Relaxed structures: TiSn3O8

A uniaxial stress strained TiSn3O8 along [100]. Positive strain is tensile. Indices refer to the conventional cell of the ordered crystal (Immm). On the tetragonal axes of the simpler crystal in which Ti and Sn aren't told apart, [100] is of the type <001>. The atoms and the rest of the lattice relaxed, so that the only stress is the imposed one.

TiSn3O8 (Immm), -1.5% uniaxial strain along [100], relaxed in PBE:
{"group": "Immm", "cell": {"a": 6.259, "b": 6.793, "c": 6.805}, "sites": [["O", "4g", 0, 0.2006, 0], ["O", "4h", 0, 0.3034, 0.5], ["O", "8m", 0.2376, 0.5, 0.19], ["Sn", "2c", 0, 0, 0.5], ["Sn", "4e", 0.2488, 0, 0], ["Ti", "2d", 0, 0.5, 0]]}

TiSn3O8 (Immm), -3% uniaxial strain along [100], relaxed in PBE:
{"group": "Immm", "cell": {"a": 6.164, "b": 6.829, "c": 6.842}, "sites": [["O", "4g", 0, 0.201, 0], ["O", "4h", 0, 0.3028, 0.5], ["O", "8m", 0.2374, 0.5, 0.1906], ["Sn", "2c", 0, 0, 0.5], ["Sn", "4e", 0.2488, 0, 0], ["Ti", "2d", 0, 0.5, 0]]}

TiSn3O8 (Immm), -4.5% uniaxial strain along [100], relaxed in PBE:
{"group": "Immm", "cell": {"a": 6.069, "b": 6.866, "c": 6.879}, "sites": [["O", "4g", 0, 0.2015, 0], ["O", "4h", 0, 0.3022, 0.5], ["O", "8m", 0.2372, 0.5, 0.1912], ["Sn", "2c", 0, 0, 0.5], ["Sn", "4e", 0.2488, 0, 0], ["Ti", "2d", 0, 0.5, 0]]}

TiSn3O8 (Immm), -4.5% uniaxial strain along [100], other dimensions held, relaxed in PBE:
{"group": "Immm", "cell": {"a": 6.069, "b": 6.757, "c": 6.768}, "sites": [["O", "4g", 0, 0.2028, 0], ["O", "4h", 0, 0.3015, 0.5], ["O", "8m", 0.2375, 0.5, 0.1923], ["Sn", "2c", 0, 0, 0.5], ["Sn", "4e", 0.2487, 0, 0], ["Ti", "2d", 0, 0.5, 0]]}
